In2AlAs3 (C222)

In2AlAs3 was built from In2AlP3 (I-4m2; itself made from InP by substitution) by replacing P by As, then rearranging the Al and In atoms into a pattern of space group C222.

Method
The geometry is from PBEsol (GPAW, 550 eV cutoff) under symmetry constraints. Single-point runs followed with the hybrid HSE06 (VASP). Values from the machine-learned potential PET-OMAD-S+D3(BJ) follow a separate relaxation.

Computing times, on virtual CPUs of a shared server
Method | k-points | One run
PBEsol (GPAW) | 5×5×5 | 4.4 min on 6 CPUs
r2SCAN (VASP) | 5×5×5 | not given
HSE06 (VASP) | 3×3×3 | not given
PET-OMAD-S+D3(BJ) | n/a | under 1 s on 1 CPU
One run is the wall time to compute the 12-atom cell from scratch, at fixed geometry with those k-points, plus any analysis of its bands, orbitals and charges, which differs between methods.

Structure
The crystal is orthorhombic (C222). Its primitive cell in POSCAR format:
In2AlAs3
1.0
-4.2012 4.2012 0
-4.2007 -4.2007 0
-2.1004 -2.1004 8.907
Al In As
2 4 6
Direct
0 0.5013 0.9975
0 0.1654 0.6692
0.5 0.0028 0.9944
0.5 0.6638 0.6723
0 0.8333 0.3333
0.5 0.3333 0.3333
0.7582 0.6604 0.158
0.2418 0.1817 0.158
0.7736 0.3333 0.8333
0.2264 0.8333 0.8333
0.7582 0.0063 0.5087
0.2418 0.485 0.5087

Properties
Method | Band gap (eV) | Formation energy (eV/atom) | Volume per atom (Å³) | Bulk modulus (GPa)
PBEsol | 0.33 | −0.274 | 26.20 | n/a
HSE06 | 1.18 | n/a | n/a | n/a
PET-OMAD-S+D3(BJ) | n/a | −0.197 | 25.51 | 63

In PBEsol the gap is direct in this ordered cell; the valence edge is mainly As p; the conduction edge is mainly As s and In s. The tight-binding model GFN1-xTB has no result, as it failed a test of convergence.

Stability
At 0 K, PET-OMAD-S+D3(BJ) finds no imaginary vibration in a supercell of 48 atoms. In PBEsol another ordering, of space group C2221, lies 3 meV/atom lower.